Relaxed structures: AgAlO2

Shear strain was applied to AgAlO2 between [11-20] and [0001]. The strain is the decrease of the right angle between them, in hundredths of a radian. Only the atoms relaxed in the strained cells.

AgAlO2 (P63/mmc), +1.12% shear strain between [11-20] and [0001], relaxed in r2SCAN (VASP):
{"group": "C2/c", "cell": {"a": 2.879, "b": 4.987, "c": 12.253, "beta": 90.64}, "sites": [["Ag", "4e", 0, 0.3333, 0.75], ["Al", "4a", 0, 0, 0], ["O", "8f", 0.0036, 0.3333, 0.5778]]}

AgAlO2 (P63/mmc), +1.12% shear strain between [11-20] and [0001], relaxed in PBEsol (Quantum ESPRESSO):
{"group": "C2/c", "cell": {"a": 2.883, "b": 4.994, "c": 12.211, "beta": 90.64}, "sites": [["Ag", "4e", 0, 0.3333, 0.75], ["Al", "4a", 0, 0, 0], ["O", "8f", 0.0035, 0.3333, 0.5785]]}

AgAlO2 (P63/mmc), +2.25% shear strain between [11-20] and [0001], relaxed in r2SCAN (VASP):
{"group": "C2/c", "cell": {"a": 2.88, "b": 4.987, "c": 12.253, "beta": 91.29}, "sites": [["Ag", "4e", 0, 0.3332, 0.75], ["Al", "4a", 0, 0, 0], ["O", "8f", 0.0072, 0.3333, 0.5778]]}

AgAlO2 (P63/mmc), +2.25% shear strain between [11-20] and [0001], relaxed in PBEsol (Quantum ESPRESSO):
{"group": "C2/c", "cell": {"a": 2.883, "b": 4.994, "c": 12.212, "beta": 91.29}, "sites": [["Ag", "4e", 0, 0.3333, 0.75], ["Al", "4a", 0, 0, 0], ["O", "8f", 0.0071, 0.3333, 0.5785]]}

AgAlO2 (P63/mmc), +3.38% shear strain between [11-20] and [0001], relaxed in r2SCAN (VASP):
{"group": "C2/c", "cell": {"a": 2.88, "b": 4.987, "c": 12.254, "beta": 91.94}, "sites": [["Ag", "4e", 0, 0.3331, 0.75], ["Al", "4a", 0, 0, 0], ["O", "8f", 0.0107, 0.3333, 0.5779]]}

AgAlO2 (P63/mmc), +3.38% shear strain between [11-20] and [0001], relaxed in PBEsol (Quantum ESPRESSO):
{"group": "C2/c", "cell": {"a": 2.884, "b": 4.994, "c": 12.213, "beta": 91.94}, "sites": [["Ag", "4e", 0, 0.3332, 0.75], ["Al", "4a", 0, 0, 0], ["O", "8f", 0.0107, 0.3333, 0.5785]]}
